In3Ga4N6As (Cm)

In3Ga4N6As was built from In3Ga4P6As (Cm; itself made from GaP by substitution) by replacing P by N.

How was it computed?
r2SCAN: meta-GGA DFT (VASP), gave the structure
PBEsol: plane-wave DFT (VASP), relaxed for itself
PET-OMat-S: machine-learned potential, relaxed for itself

Computing times, on virtual CPUs of a shared Intel Xeon server
Method | k-points | One run
r2SCAN (VASP) | 9×9×4 | 3.2 min on 16 CPUs
PBEsol (VASP) | 9×9×4 | 3 min on 8 CPUs
HSE06 (VASP) | 5×5×2 | 44 min on 16 CPUs
PET-OMat-S | n/a | under 1 s on 1 CPU
One run is the wall time to compute the 14-atom cell from scratch, at fixed geometry with those k-points, plus any analysis of its bands, orbitals and charges, which differs between methods.

The density of states is a broadened average over interpolated bands, and can be 20% or more from the value at the Fermi level itself.

Where are the atoms?
The crystal is monoclinic (Cm). Its primitive cell in extended XYZ format, in Å:
14
Lattice="-3.4221 0 0 1.711 2.8247 -7.0044 0 -8.4795 -0.0149" pbc="T T T"
N -1.711 -6.315 -3.199
N 0 2.29 -5.882
N -1.711 -0.623 -5.05
N -1.711 -3.637 -1.127
N 0 -3.683 -3.883
N -1.711 -3.609 -6.896
Ga -1.711 -5.534 -6.717
Ga -1.711 0.216 -3.304
Ga 0 -3.124 -2.029
Ga 0 -5.633 -4.019
As 0 -0.719 -1.959
In 0 0.099 -6.153
In -1.711 -2.795 -4.88
In -1.711 -5.812 -1.044

What is known of its stability?
At 0 K, PET-OMat-S finds no imaginary vibration in a supercell of 56 atoms.

What does the calculation predict?
Property | Method and value
Formation energy (eV/atom) | r2SCAN gives −0.313, PBEsol gives −0.239, PET-OMat-S gives −0.174
Volume per atom (Å³) | r2SCAN gives 14.53, PBEsol gives 14.40, PET-OMat-S gives 14.94
Bulk modulus (GPa) | PET-OMat-S gives 119
Density of states within 0.4 eV of E_F (states/eV per atom) | r2SCAN gives 0.04, PBEsol gives 0.06

It has no band gap in r2SCAN.